Relaxed structures: LiAgS

In LiAgS, a fraction x of the Ag atoms was replaced by Na. Every composition used one cell of 12 atoms with 4 of these sites, and the atoms and the lattice relaxed.

LiAgS (F-43m), relaxed in PBE (VASP):
{"group": "F-43m", "cell": {"a": 6.008}, "sites": [["Ag", "4c", 0.25, 0.25, 0.25], ["Li", "4d", 0.25, 0.25, 0.75], ["S", "4a", 0, 0, 0]]}

Li2NaAgS2 (P-4m2), relaxed in PBE (VASP):
{"group": "P-4m2", "cell": {"a": 4.327, "c": 6.053}, "sites": [["Ag", "1a", 0, 0, 0], ["Li", "1b", 0.5, 0.5, 0], ["Li", "1d", 0, 0, 0.5], ["Na", "1c", 0.5, 0.5, 0.5], ["S", "2g", 0, 0.5, 0.2436]]}

LiNaS (F-43m), relaxed in PBE (VASP):
{"group": "F-43m", "cell": {"a": 6.207}, "sites": [["Li", "4d", 0.25, 0.25, 0.75], ["Na", "4c", 0.25, 0.25, 0.25], ["S", "4a", 0, 0, 0]]}
